Relaxed structures: MgZrIrNi

In MgZrIrNi, every Mg atom was replaced by Li, Zn or Cd. Each began in the structure of MgZrIrNi, and the atoms and the lattice relaxed within its symmetry.

MgZrIrNi (F-43m), relaxed in optB86b-vdW (VASP):
{"group": "F-43m", "cell": {"a": 6.321}, "sites": [["Ir", "4d", 0.25, 0.25, 0.75], ["Mg", "4a", 0, 0, 0], ["Ni", "4c", 0.25, 0.25, 0.25], ["Zr", "4b", 0, 0, 0.5]]}

MgZrIrNi (F-43m), relaxed in r2SCAN-L (VASP):
{"group": "F-43m", "cell": {"a": 6.338}, "sites": [["Ir", "4c", 0.25, 0.25, 0.25], ["Mg", "4a", 0, 0, 0], ["Ni", "4d", 0.25, 0.25, 0.75], ["Zr", "4b", 0, 0, 0.5]]}

MgZrIrNi (F-43m), relaxed in rSCAN (GPAW):
{"group": "F-43m", "cell": {"a": 6.316}, "sites": [["Ir", "4c", 0.25, 0.25, 0.25], ["Mg", "4a", 0, 0, 0], ["Ni", "4d", 0.25, 0.25, 0.75], ["Zr", "4b", 0, 0, 0.5]]}

MgZrIrNi (F-43m), relaxed in LDA (SIESTA):
{"group": "F-43m", "cell": {"a": 6.226}, "sites": [["Ir", "4c", 0.25, 0.25, 0.25], ["Mg", "4a", 0, 0, 0], ["Ni", "4d", 0.25, 0.25, 0.75], ["Zr", "4b", 0, 0, 0.5]]}

LiZrIrNi (F-43m), relaxed in PBEsol (our DFT code):
{"group": "F-43m", "cell": {"a": 6.137}, "sites": [["Ir", "4d", 0.25, 0.25, 0.75], ["Li", "4a", 0, 0, 0], ["Ni", "4c", 0.25, 0.25, 0.25], ["Zr", "4b", 0, 0, 0.5]]}

LiZrIrNi (F-43m), relaxed in r2SCAN-L (VASP):
{"group": "F-43m", "cell": {"a": 6.204}, "sites": [["Ir", "4d", 0.25, 0.25, 0.75], ["Li", "4a", 0, 0, 0], ["Ni", "4c", 0.25, 0.25, 0.25], ["Zr", "4b", 0, 0, 0.5]]}

LiZrIrNi (F-43m), relaxed in rSCAN (GPAW):
{"group": "F-43m", "cell": {"a": 6.174}, "sites": [["Ir", "4c", 0.25, 0.25, 0.25], ["Li", "4a", 0, 0, 0], ["Ni", "4d", 0.25, 0.25, 0.75], ["Zr", "4b", 0, 0, 0.5]]}

LiZrIrNi (F-43m), relaxed in HSE06 (our DFT code):
{"group": "F-43m", "cell": {"a": 6.162}, "sites": [["Ir", "4c", 0.25, 0.25, 0.25], ["Li", "4a", 0, 0, 0], ["Ni", "4d", 0.25, 0.25, 0.75], ["Zr", "4b", 0, 0, 0.5]]}

ZnZrIrNi (F-43m), unstable to distortion according to a learned potential, relaxed in PBEsol (our DFT code):
{"group": "F-43m", "cell": {"a": 6.175}, "sites": [["Ir", "4d", 0.25, 0.25, 0.75], ["Ni", "4c", 0.25, 0.25, 0.25], ["Zn", "4a", 0, 0, 0], ["Zr", "4b", 0, 0, 0.5]]}

ZnZrIrNi (F-43m), unstable to distortion according to a learned potential, relaxed in r2SCAN-L (VASP):
{"group": "F-43m", "cell": {"a": 6.242}, "sites": [["Ir", "4d", 0.25, 0.25, 0.75], ["Ni", "4c", 0.25, 0.25, 0.25], ["Zn", "4a", 0, 0, 0], ["Zr", "4b", 0, 0, 0.5]]}

ZnZrIrNi (F-43m), unstable to distortion according to a learned potential, relaxed in rSCAN (GPAW):
{"group": "F-43m", "cell": {"a": 6.204}, "sites": [["Ir", "4d", 0.25, 0.25, 0.75], ["Ni", "4c", 0.25, 0.25, 0.25], ["Zn", "4a", 0, 0, 0], ["Zr", "4b", 0, 0, 0.5]]}

ZnZrIrNi (F-43m), unstable to distortion according to a learned potential, relaxed in HSE06 (our DFT code):
{"group": "F-43m", "cell": {"a": 6.212}, "sites": [["Ir", "4d", 0.25, 0.25, 0.75], ["Ni", "4c", 0.25, 0.25, 0.25], ["Zn", "4a", 0, 0, 0], ["Zr", "4b", 0, 0, 0.5]]}

CdZrIrNi (F-43m), relaxed in PBEsol (our DFT code):
{"group": "F-43m", "cell": {"a": 6.348}, "sites": [["Cd", "4a", 0, 0, 0], ["Ir", "4d", 0.25, 0.25, 0.75], ["Ni", "4c", 0.25, 0.25, 0.25], ["Zr", "4b", 0, 0, 0.5]]}

CdZrIrNi (F-43m), relaxed in optB86b-vdW (VASP):
{"group": "F-43m", "cell": {"a": 6.397}, "sites": [["Cd", "4a", 0, 0, 0], ["Ir", "4d", 0.25, 0.25, 0.75], ["Ni", "4c", 0.25, 0.25, 0.25], ["Zr", "4b", 0, 0, 0.5]]}

CdZrIrNi (F-43m), relaxed in r2SCAN-L (VASP):
{"group": "F-43m", "cell": {"a": 6.429}, "sites": [["Cd", "4a", 0, 0, 0], ["Ir", "4c", 0.25, 0.25, 0.25], ["Ni", "4d", 0.25, 0.25, 0.75], ["Zr", "4b", 0, 0, 0.5]]}

CdZrIrNi (F-43m), relaxed in rSCAN (GPAW):
{"group": "F-43m", "cell": {"a": 6.385}, "sites": [["Cd", "4a", 0, 0, 0], ["Ir", "4c", 0.25, 0.25, 0.25], ["Ni", "4d", 0.25, 0.25, 0.75], ["Zr", "4b", 0, 0, 0.5]]}

CdZrIrNi (F-43m), relaxed in HSE06 (our DFT code):
{"group": "F-43m", "cell": {"a": 6.385}, "sites": [["Cd", "4a", 0, 0, 0], ["Ir", "4d", 0.25, 0.25, 0.75], ["Ni", "4c", 0.25, 0.25, 0.25], ["Zr", "4b", 0, 0, 0.5]]}

CdZrIrNi (F-43m), relaxed in LDA (SIESTA):
{"group": "F-43m", "cell": {"a": 6.293}, "sites": [["Cd", "4a", 0, 0, 0], ["Ir", "4d", 0.25, 0.25, 0.75], ["Ni", "4c", 0.25, 0.25, 0.25], ["Zr", "4b", 0, 0, 0.5]]}

ZnZrIrNi (F-43m), held on the lattice of MgZrIrNi, spin-polarized, relaxed in r2SCAN (our DFT code):
{"group": "F-43m", "cell": {"a": 6.319}, "sites": [["Ir", "4d", 0.25, 0.25, 0.75], ["Ni", "4c", 0.25, 0.25, 0.25], ["Zn", "4a", 0, 0, 0], ["Zr", "4b", 0, 0, 0.5]]}

ZnZrIrNi (F-43m), held on the lattice of MgZrIrNi, spin-polarized, relaxed in PBEsol (our DFT code):
{"group": "F-43m", "cell": {"a": 6.285}, "sites": [["Ir", "4d", 0.25, 0.25, 0.75], ["Ni", "4c", 0.25, 0.25, 0.25], ["Zn", "4a", 0, 0, 0], ["Zr", "4b", 0, 0, 0.5]]}

ZnZrIrNi (F-43m), held on the lattice of MgZrIrNi, spin-polarized, relaxed in rSCAN (GPAW):
{"group": "F-43m", "cell": {"a": 6.316}, "sites": [["Ir", "4d", 0.25, 0.25, 0.75], ["Ni", "4c", 0.25, 0.25, 0.25], ["Zn", "4a", 0, 0, 0], ["Zr", "4b", 0, 0, 0.5]]}

ZnZrIrNi (F-43m), held on the lattice of MgZrIrNi, spin-polarized, relaxed in HSE06 (our DFT code):
{"group": "F-43m", "cell": {"a": 6.307}, "sites": [["Ir", "4d", 0.25, 0.25, 0.75], ["Ni", "4c", 0.25, 0.25, 0.25], ["Zn", "4a", 0, 0, 0], ["Zr", "4b", 0, 0, 0.5]]}
